Relaxed structures: W3MoSe6Te2

Shear strain was applied to W3MoSe6Te2 between [010] and [001]. The strain is the decrease of the right angle between them, in hundredths of a radian. Indices refer to the conventional cell of the ordered crystal (Pmm2). Only the atoms relaxed in the strained cells.

W3MoSe6Te2 (Pmm2), +2.25% shear strain between [010] and [001], relaxed in r2SCAN+D3(BJ) (VASP):
{"group": "Pm", "cell": {"a": 5.808, "b": 3.357, "c": 13.412, "beta": 91.29}, "sites": [["Mo", "1a", 0.3339, 0, 0.5001], ["Se", "1a", 0.3233, 0, 0.8755], ["Se", "1a", 0.336, 0, 0.1247], ["Se", "1a", 0.6624, 0, 0.3776], ["Se", "1a", 0.6749, 0, 0.6218], ["Se", "1b", 0.1634, 0.5, 0.3772], ["Se", "1b", 0.1749, 0.5, 0.623], ["Te", "1b", 0.826, 0.5, 0.8625], ["Te", "1b", 0.8391, 0.5, 0.1376], ["W", "1a", 0.6549, 0, 0], ["W", "1b", 0.1738, 0.5, 0.0002], ["W", "1b", 0.8373, 0.5, 0.4998]]}

W3MoSe6Te2 (Pmm2), +2.25% shear strain between [010] and [001], relaxed in rev-vdW-DF2 (VASP):
{"group": "Pm", "cell": {"a": 5.815, "b": 3.362, "c": 13.415, "beta": 91.29}, "sites": [["Mo", "1a", 0.3336, 0, 0.5001], ["Se", "1a", 0.3237, 0, 0.874], ["Se", "1a", 0.3365, 0, 0.1263], ["Se", "1a", 0.6616, 0, 0.3761], ["Se", "1a", 0.6742, 0, 0.6233], ["Se", "1b", 0.1634, 0.5, 0.3759], ["Se", "1b", 0.175, 0.5, 0.6244], ["Te", "1b", 0.8262, 0.5, 0.8609], ["Te", "1b", 0.8394, 0.5, 0.1392], ["W", "1a", 0.6555, 0, 0], ["W", "1b", 0.174, 0.5, 0.0002], ["W", "1b", 0.8369, 0.5, 0.4998]]}

W3MoSe6Te2 (Pmm2), +4.5% shear strain between [010] and [001], relaxed in r2SCAN+D3(BJ) (VASP):
{"group": "Pm", "cell": {"a": 5.809, "b": 3.357, "c": 13.414, "beta": 92.58}, "sites": [["Mo", "1a", 0.3395, 0, 0.4998], ["Se", "1a", 0.3112, 0, 0.8759], ["Se", "1a", 0.3367, 0, 0.1253], ["Se", "1a", 0.6618, 0, 0.377], ["Se", "1a", 0.6869, 0, 0.6212], ["Se", "1b", 0.1632, 0.5, 0.3769], ["Se", "1b", 0.1865, 0.5, 0.6228], ["Te", "1b", 0.8137, 0.5, 0.8629], ["Te", "1b", 0.8401, 0.5, 0.138], ["W", "1a", 0.6492, 0, 0.0003], ["W", "1b", 0.1682, 0.5, 0.0007], ["W", "1b", 0.843, 0.5, 0.4992]]}

W3MoSe6Te2 (Pmm2), +4.5% shear strain between [010] and [001], relaxed in rev-vdW-DF2 (VASP):
{"group": "Pm", "cell": {"a": 5.816, "b": 3.362, "c": 13.417, "beta": 92.58}, "sites": [["Mo", "1a", 0.3392, 0, 0.4998], ["Se", "1a", 0.3115, 0, 0.8744], ["Se", "1a", 0.3372, 0, 0.1268], ["Se", "1a", 0.6609, 0, 0.3755], ["Se", "1a", 0.6864, 0, 0.6226], ["Se", "1b", 0.1632, 0.5, 0.3755], ["Se", "1b", 0.1865, 0.5, 0.6242], ["Te", "1b", 0.8138, 0.5, 0.8613], ["Te", "1b", 0.8405, 0.5, 0.1396], ["W", "1a", 0.6498, 0, 0.0003], ["W", "1b", 0.1685, 0.5, 0.0007], ["W", "1b", 0.8425, 0.5, 0.4991]]}

W3MoSe6Te2 (Pmm2), +6.75% shear strain between [010] and [001], relaxed in r2SCAN+D3(BJ) (VASP):
{"group": "Pm", "cell": {"a": 5.811, "b": 3.357, "c": 13.419, "beta": 93.87}, "sites": [["Mo", "1a", 0.3551, 0, 0.4987], ["Se", "1a", 0.289, 0, 0.8771], ["Se", "1a", 0.3275, 0, 0.1266], ["Se", "1a", 0.6708, 0, 0.3756], ["Se", "1a", 0.7094, 0, 0.6198], ["Se", "1b", 0.1727, 0.5, 0.3756], ["Se", "1b", 0.2082, 0.5, 0.6218], ["Te", "1b", 0.7908, 0.5, 0.8641], ["Te", "1b", 0.8317, 0.5, 0.1392], ["W", "1a", 0.6334, 0, 0.0016], ["W", "1b", 0.1527, 0.5, 0.0019], ["W", "1b", 0.8587, 0.5, 0.4978]]}

W3MoSe6Te2 (Pmm2), +6.75% shear strain between [010] and [001], relaxed in rev-vdW-DF2 (VASP):
{"group": "Pm", "cell": {"a": 5.818, "b": 3.362, "c": 13.422, "beta": 93.87}, "sites": [["Mo", "1a", 0.3551, 0, 0.4986], ["Se", "1a", 0.289, 0, 0.8757], ["Se", "1a", 0.3279, 0, 0.1283], ["Se", "1a", 0.67, 0, 0.374], ["Se", "1a", 0.7091, 0, 0.6211], ["Se", "1b", 0.1729, 0.5, 0.3741], ["Se", "1b", 0.2085, 0.5, 0.623], ["Te", "1b", 0.7907, 0.5, 0.8627], ["Te", "1b", 0.8319, 0.5, 0.141], ["W", "1a", 0.6338, 0, 0.0017], ["W", "1b", 0.1527, 0.5, 0.0021], ["W", "1b", 0.8584, 0.5, 0.4976]]}
